Relaxed structures: Rh4GaAl3

In Rh4GaAl3, every Rh atom was replaced by Cu, Pt or Au. Each began in the structure of Rh4GaAl3, and the atoms and the lattice relaxed within its symmetry.

Rh4GaAl3 (P4/mmm), relaxed in MS1 (VASP):
{"group": "P4/mmm", "cell": {"a": 4.214, "c": 5.963}, "sites": [["Al", "1b", 0, 0, 0.5], ["Al", "1c", 0.5, 0.5, 0], ["Al", "1d", 0.5, 0.5, 0.5], ["Ga", "1a", 0, 0, 0], ["Rh", "4i", 0, 0.5, 0.2507]]}

Cu4GaAl3 (P4/mmm), unstable to distortion according to a learned potential, relaxed in PBEsol (our DFT code):
{"group": "P4/mmm", "cell": {"a": 4.423, "c": 5.37}, "sites": [["Al", "1b", 0, 0, 0.5], ["Al", "1c", 0.5, 0.5, 0], ["Al", "1d", 0.5, 0.5, 0.5], ["Cu", "4i", 0, 0.5, 0.2532], ["Ga", "1a", 0, 0, 0]]}

Cu4GaAl3 (P4/mmm), unstable to distortion according to a learned potential, relaxed in MS1 (VASP):
{"group": "P4/mmm", "cell": {"a": 4.416, "c": 5.395}, "sites": [["Al", "1b", 0, 0, 0.5], ["Al", "1c", 0.5, 0.5, 0], ["Al", "1d", 0.5, 0.5, 0.5], ["Cu", "4i", 0, 0.5, 0.2555], ["Ga", "1a", 0, 0, 0]]}

Pt4GaAl3 (P4/mmm), unstable to distortion according to a learned potential, relaxed in PBEsol (our DFT code):
{"group": "P4/mmm", "cell": {"a": 4.322, "c": 6.172}, "sites": [["Al", "1b", 0, 0, 0.5], ["Al", "1c", 0.5, 0.5, 0], ["Al", "1d", 0.5, 0.5, 0.5], ["Ga", "1a", 0, 0, 0], ["Pt", "4i", 0, 0.5, 0.2529]]}

Pt4GaAl3 (P4/mmm), unstable to distortion according to a learned potential, relaxed in MS1 (VASP):
{"group": "P4/mmm", "cell": {"a": 4.308, "c": 6.167}, "sites": [["Al", "1b", 0, 0, 0.5], ["Al", "1c", 0.5, 0.5, 0], ["Al", "1d", 0.5, 0.5, 0.5], ["Ga", "1a", 0, 0, 0], ["Pt", "4i", 0, 0.5, 0.2524]]}

Au4GaAl3 (P4/mmm), unstable to distortion according to a learned potential, relaxed in PBEsol (our DFT code):
{"group": "P4/mmm", "cell": {"a": 4.357, "c": 6.875}, "sites": [["Al", "1b", 0, 0, 0.5], ["Al", "1c", 0.5, 0.5, 0], ["Al", "1d", 0.5, 0.5, 0.5], ["Au", "4i", 0, 0.5, 0.2601], ["Ga", "1a", 0, 0, 0]]}

Au4GaAl3 (P4/mmm), unstable to distortion according to a learned potential, relaxed in MS1 (VASP):
{"group": "P4/mmm", "cell": {"a": 4.364, "c": 6.77}, "sites": [["Al", "1b", 0, 0, 0.5], ["Al", "1c", 0.5, 0.5, 0], ["Al", "1d", 0.5, 0.5, 0.5], ["Au", "4i", 0, 0.5, 0.2593], ["Ga", "1a", 0, 0, 0]]}

Au4GaAl3 (P4/mmm), held on the lattice of Rh4GaAl3, relaxed in r2SCAN (our DFT code):
{"group": "P4/mmm", "cell": {"a": 4.218, "c": 5.968}, "sites": [["Al", "1b", 0, 0, 0.5], ["Al", "1c", 0.5, 0.5, 0], ["Al", "1d", 0.5, 0.5, 0.5], ["Au", "4i", 0, 0.5, 0.2547], ["Ga", "1a", 0, 0, 0]]}

Au4GaAl3 (P4/mmm), held on the lattice of Rh4GaAl3, relaxed in PBEsol (our DFT code):
{"group": "P4/mmm", "cell": {"a": 4.209, "c": 5.955}, "sites": [["Al", "1b", 0, 0, 0.5], ["Al", "1c", 0.5, 0.5, 0], ["Al", "1d", 0.5, 0.5, 0.5], ["Au", "4i", 0, 0.5, 0.2549], ["Ga", "1a", 0, 0, 0]]}

Au4GaAl3 (P4/mmm), held on the lattice of Rh4GaAl3, relaxed in MS1 (VASP):
{"group": "P4/mmm", "cell": {"a": 4.214, "c": 5.963}, "sites": [["Al", "1b", 0, 0, 0.5], ["Al", "1c", 0.5, 0.5, 0], ["Al", "1d", 0.5, 0.5, 0.5], ["Au", "4i", 0, 0.5, 0.2544], ["Ga", "1a", 0, 0, 0]]}
